Crystal record: MoZrNbN2 (R3m)

MoZrNbN2 was built from HfZrNbN2 (R3m; itself made from Hf3N2 by substitution) by replacing Hf by Mo.

Method
r2SCAN: meta-GGA DFT (VASP), gave the structure
PBEsol: plane-wave DFT (VASP), relaxed for itself
RPA@r2SCAN: random-phase approximation (VASP), at the r2SCAN geometry
PET-OMat-S: machine-learned potential, relaxed for itself

Computing times, on virtual CPUs of a shared AMD EPYC server
Method | k-points | One run
r2SCAN (VASP) | 12×12×12 | 5.4 min on 2 CPUs
PBEsol (VASP) | 12×12×12 | 4.4 min on 1 CPU
RPA@r2SCAN (VASP) | n/a | 77 min on 16 CPUs
PET-OMat-S | n/a | under 1 s on 1 CPU
One run is the wall time to compute the 5-atom cell from scratch, at fixed geometry with those k-points, plus any analysis of its bands, orbitals and charges, which differs between methods. The RPA's time for a cell covers about twenty starts of its program, on the primitive cell and several k-meshes, which count as one run.

A machine-learned potential finds that this structure, once disturbed, distorts and gains at least 30 meV per atom. The RPA's numerical error is about 5 meV per atom in a crystal with a clear gap and 15 in one without, or at times three times that, so it doesn't resolve smaller differences. The density of states is a broadened average over interpolated bands, and can be 20% or more from the value at the Fermi level itself.

Properties
Formation energy (eV/atom): r2SCAN gives −1.103, PBEsol gives −1.139, RPA@r2SCAN gives −1.003, PET-OMat-S gives −0.984
Volume per atom (Å³): r2SCAN gives 12.60, PBEsol gives 12.33, PET-OMat-S gives 12.75
Density of states at E_F (states/eV per atom): r2SCAN gives 0.40, PBEsol gives 0.41

It has no band gap in r2SCAN, and the states at the Fermi level are mainly Mo d and Nb d.

Stability
At 0 K, PET-OMat-S finds it unstable against strain.

Structure
The crystal is trigonal (R3m). Its primitive cell in fractional coordinates:
a, b, c = 3.11, 3.11, 7.731 Å; α, β, γ = 90°, 101.6°, 120°
N 0.2103 0.6051 0.8154
N 0.785 0.3925 0.1775
Zr 0.9978 0.9989 0.9967
Nb 0.5634 0.7817 0.3452
Mo 0.4435 0.2217 0.6652